Relaxed structures: MoPt3

The crystal structure of MoPt3 was changed from Pmmn to P63/mmc or Pmmm. The composition was held, and the atoms and the lattice relaxed within each structure's symmetry.

MoPt3 (Pmmn), relaxed in r2SCAN (our DFT code):
{"group": "Pmmn", "origin": 2, "cell": {"a": 4.568, "b": 5.481, "c": 4.855}, "sites": [["Mo", "2a", 0.25, 0.25, 0.1612], ["Pt", "2b", 0.25, 0.75, 0.1483], ["Pt", "4e", 0.25, 0.5005, 0.6619]]}

MoPt3 (Pmmn), relaxed in MS-B86bl (VASP):
{"group": "Pmmn", "origin": 2, "cell": {"a": 4.538, "b": 5.457, "c": 4.823}, "sites": [["Mo", "2a", 0.25, 0.25, 0.1612], ["Pt", "2b", 0.25, 0.75, 0.1499], ["Pt", "4e", 0.25, 0.5006, 0.662]]}

MoPt3 (Pmmn), relaxed in r2SCAN+SOC (our DFT code):
{"group": "Pmmn", "origin": 2, "cell": {"a": 4.565, "b": 5.487, "c": 4.849}, "sites": [["Mo", "2a", 0.25, 0.25, 0.1615], ["Pt", "2b", 0.25, 0.75, 0.1489], ["Pt", "4e", 0.25, 0.5004, 0.6623]]}

MoPt3 (Pmmn), relaxed in HSE06 (our DFT code):
{"group": "Pmmn", "origin": 2, "cell": {"a": 4.554, "b": 5.446, "c": 4.837}, "sites": [["Mo", "2a", 0.25, 0.25, 0.1598], ["Pt", "2b", 0.25, 0.75, 0.1474], ["Pt", "4e", 0.25, 0.5005, 0.6615]]}

MoPt3 (Pmmn), relaxed in vdW-DF (SIESTA):
{"group": "Pmmn", "origin": 2, "cell": {"a": 4.654, "b": 5.589, "c": 4.953}, "sites": [["Mo", "2a", 0.25, 0.25, 0.1615], ["Pt", "2b", 0.25, 0.75, 0.1455], ["Pt", "4e", 0.25, 0.5003, 0.6614]]}

MoPt3 (P63/mmc), relaxed in MS-B86bl (VASP):
{"group": "P6_3/mmc", "cell": {"a": 5.494, "c": 4.586}, "sites": [["Mo", "2c", "1/3", "2/3", 0.25], ["Pt", "6h", 0.1709, 0.3418, 0.75]]}

MoPt3 (P63/mmc), relaxed in vdW-DF (SIESTA):
{"group": "P6_3/mmc", "cell": {"a": 5.639, "c": 4.695}, "sites": [["Mo", "2c", "1/3", "2/3", 0.25], ["Pt", "6h", 0.1715, 0.343, 0.75]]}

MoPt3 (Pmmm), relaxed in r2SCAN (our DFT code):
{"group": "Pmmm", "cell": {"a": 2.766, "b": 3.98, "c": 5.516}, "sites": [["Mo", "1a", 0, 0, 0], ["Pt", "1c", 0, 0, 0.5], ["Pt", "2t", 0.5, 0.5, 0.2419]]}

MoPt3 (Pmmm), relaxed in PBEsol (our DFT code):
{"group": "Pmmm", "cell": {"a": 2.752, "b": 3.953, "c": 5.491}, "sites": [["Mo", "1a", 0, 0, 0], ["Pt", "1c", 0, 0, 0.5], ["Pt", "2t", 0.5, 0.5, 0.2421]]}

MoPt3 (Pmmm), relaxed in MS-B86bl (VASP):
{"group": "Pmmm", "cell": {"a": 2.747, "b": 3.962, "c": 5.48}, "sites": [["Mo", "1a", 0, 0, 0], ["Pt", "1c", 0, 0, 0.5], ["Pt", "2t", 0.5, 0.5, 0.2427]]}

MoPt3 (Pmmm), relaxed in r2SCAN+SOC (our DFT code):
{"group": "Pmmm", "cell": {"a": 2.765, "b": 3.977, "c": 5.518}, "sites": [["Mo", "1a", 0, 0, 0], ["Pt", "1c", 0, 0, 0.5], ["Pt", "2t", 0.5, 0.5, 0.2424]]}

MoPt3 (Pmmm), relaxed in HSE06 (our DFT code):
{"group": "Pmmm", "cell": {"a": 2.754, "b": 3.958, "c": 5.498}, "sites": [["Mo", "1a", 0, 0, 0], ["Pt", "1c", 0, 0, 0.5], ["Pt", "2t", 0.5, 0.5, 0.2415]]}

MoPt3 (Pmmm), relaxed in vdW-DF (SIESTA):
{"group": "Pmmm", "cell": {"a": 2.831, "b": 4.039, "c": 5.646}, "sites": [["Mo", "1a", 0, 0, 0], ["Pt", "1c", 0, 0, 0.5], ["Pt", "2t", 0.5, 0.5, 0.2404]]}
